Relaxed structures: Sr3N2

A uniaxial stress strained Sr3N2 along [100]. Positive strain is tensile. The atoms and the rest of the lattice relaxed, so that the only stress is the imposed one.

Sr3N2 (C2/m), relaxed in PBEsol (VASP):
{"group": "C2/m", "cell": {"a": 15.847, "b": 4.015, "c": 9.998, "beta": 100.61}, "sites": [["N", "4i", 0.0295, 0.5, 0.8109], ["N", "4i", 0.142, 0, 0.4873], ["N", "4i", 0.1798, 0, 0.128], ["Sr", "2a", 0, 0, 0], ["Sr", "4i", 0.028, 0, 0.6579], ["Sr", "4i", 0.1279, 0.5, 0.2736], ["Sr", "4i", 0.1723, 0.5, 0.9606], ["Sr", "4i", 0.2093, 0.5, 0.6188]]}

Sr3N2 (C2/m), -3% uniaxial strain along [100], relaxed in r2SCAN (VASP):
{"group": "C2/m", "cell": {"a": 15.459, "b": 4.121, "c": 10.175, "beta": 100.01}, "sites": [["N", "4i", 0.0299, 0.5, 0.8062], ["N", "4i", 0.1425, 0, 0.4873], ["N", "4i", 0.1774, 0, 0.125], ["Sr", "2a", 0, 0, 0], ["Sr", "4i", 0.0239, 0, 0.6574], ["Sr", "4i", 0.1314, 0.5, 0.2684], ["Sr", "4i", 0.1723, 0.5, 0.9574], ["Sr", "4i", 0.2058, 0.5, 0.6141]]}

Sr3N2 (C2/m), -3% uniaxial strain along [100], relaxed in PBEsol (VASP):
{"group": "C2/m", "cell": {"a": 15.369, "b": 4.071, "c": 10.113, "beta": 99.98}, "sites": [["N", "4i", 0.0295, 0.5, 0.8063], ["N", "4i", 0.1427, 0, 0.4859], ["N", "4i", 0.1767, 0, 0.124], ["Sr", "2a", 0, 0, 0], ["Sr", "4i", 0.0236, 0, 0.6572], ["Sr", "4i", 0.1317, 0.5, 0.2669], ["Sr", "4i", 0.1724, 0.5, 0.9556], ["Sr", "4i", 0.2056, 0.5, 0.6132]]}

Sr3N2 (C2/m), -1.5% uniaxial strain along [100], relaxed in r2SCAN (VASP):
{"group": "C2/m", "cell": {"a": 15.699, "b": 4.091, "c": 10.125, "beta": 100.37}, "sites": [["N", "4i", 0.0297, 0.5, 0.8085], ["N", "4i", 0.1422, 0, 0.4876], ["N", "4i", 0.179, 0, 0.1266], ["Sr", "2a", 0, 0, 0], ["Sr", "4i", 0.0256, 0, 0.6577], ["Sr", "4i", 0.1298, 0.5, 0.2712], ["Sr", "4i", 0.1723, 0.5, 0.9595], ["Sr", "4i", 0.2074, 0.5, 0.6165]]}

Sr3N2 (C2/m), -1.5% uniaxial strain along [100], relaxed in PBEsol (VASP):
{"group": "C2/m", "cell": {"a": 15.609, "b": 4.042, "c": 10.054, "beta": 100.35}, "sites": [["N", "4i", 0.0294, 0.5, 0.8088], ["N", "4i", 0.1423, 0, 0.4865], ["N", "4i", 0.1785, 0, 0.1262], ["Sr", "2a", 0, 0, 0], ["Sr", "4i", 0.0257, 0, 0.6575], ["Sr", "4i", 0.1299, 0.5, 0.2702], ["Sr", "4i", 0.1724, 0.5, 0.9581], ["Sr", "4i", 0.2075, 0.5, 0.6161]]}

Sr3N2 (C2/m), +1.5% uniaxial strain along [100], relaxed in r2SCAN (VASP):
{"group": "C2/m", "cell": {"a": 16.178, "b": 4.04, "c": 10.032, "beta": 100.85}, "sites": [["N", "4i", 0.0298, 0.5, 0.8117], ["N", "4i", 0.1418, 0, 0.4888], ["N", "4i", 0.181, 0, 0.1294], ["Sr", "2a", 0, 0, 0], ["Sr", "4i", 0.0299, 0, 0.6584], ["Sr", "4i", 0.1263, 0.5, 0.277], ["Sr", "4i", 0.1722, 0.5, 0.9636], ["Sr", "4i", 0.2105, 0.5, 0.621]]}

Sr3N2 (C2/m), +1.5% uniaxial strain along [100], relaxed in PBEsol (VASP):
{"group": "C2/m", "cell": {"a": 16.084, "b": 3.992, "c": 9.943, "beta": 100.76}, "sites": [["N", "4i", 0.0299, 0.5, 0.8124], ["N", "4i", 0.1421, 0, 0.4883], ["N", "4i", 0.1806, 0, 0.1295], ["Sr", "2a", 0, 0, 0], ["Sr", "4i", 0.0308, 0, 0.6583], ["Sr", "4i", 0.1258, 0.5, 0.277], ["Sr", "4i", 0.1723, 0.5, 0.9631], ["Sr", "4i", 0.2112, 0.5, 0.6214]]}

Sr3N2 (C2/m), +3% uniaxial strain along [100], relaxed in r2SCAN (VASP):
{"group": "C2/m", "cell": {"a": 16.417, "b": 4.019, "c": 9.984, "beta": 100.94}, "sites": [["N", "4i", 0.0303, 0.5, 0.8127], ["N", "4i", 0.1423, 0, 0.4899], ["N", "4i", 0.1812, 0, 0.1303], ["Sr", "2a", 0, 0, 0], ["Sr", "4i", 0.0328, 0, 0.6589], ["Sr", "4i", 0.1243, 0.5, 0.2801], ["Sr", "4i", 0.1721, 0.5, 0.9657], ["Sr", "4i", 0.2125, 0.5, 0.6232]]}

Sr3N2 (C2/m), +3% uniaxial strain along [100], relaxed in PBEsol (VASP):
{"group": "C2/m", "cell": {"a": 16.322, "b": 3.974, "c": 9.885, "beta": 100.75}, "sites": [["N", "4i", 0.0308, 0.5, 0.8132], ["N", "4i", 0.1432, 0, 0.4899], ["N", "4i", 0.1804, 0, 0.1305], ["Sr", "2a", 0, 0, 0], ["Sr", "4i", 0.0346, 0, 0.6589], ["Sr", "4i", 0.1232, 0.5, 0.2808], ["Sr", "4i", 0.1722, 0.5, 0.9655], ["Sr", "4i", 0.2139, 0.5, 0.6241]]}

Sr3N2 (C2/m), +3% uniaxial strain along [100], other dimensions held, relaxed in r2SCAN (VASP):
{"group": "C2/m", "cell": {"a": 16.417, "b": 4.064, "c": 10.089, "beta": 100.96}, "sites": [["N", "4i", 0.03, 0.5, 0.812], ["N", "4i", 0.1426, 0, 0.4898], ["N", "4i", 0.1808, 0, 0.129], ["Sr", "2a", 0, 0, 0], ["Sr", "4i", 0.0322, 0, 0.6595], ["Sr", "4i", 0.1247, 0.5, 0.2779], ["Sr", "4i", 0.172, 0.5, 0.965], ["Sr", "4i", 0.2121, 0.5, 0.6212]]}

Sr3N2 (C2/m), +3% uniaxial strain along [100], other dimensions held, relaxed in PBEsol (VASP):
{"group": "C2/m", "cell": {"a": 16.322, "b": 4.015, "c": 10.008, "beta": 100.92}, "sites": [["N", "4i", 0.0302, 0.5, 0.8126], ["N", "4i", 0.143, 0, 0.4894], ["N", "4i", 0.1802, 0, 0.1291], ["Sr", "2a", 0, 0, 0], ["Sr", "4i", 0.0333, 0, 0.6596], ["Sr", "4i", 0.1241, 0.5, 0.278], ["Sr", "4i", 0.172, 0.5, 0.9646], ["Sr", "4i", 0.2129, 0.5, 0.6216]]}
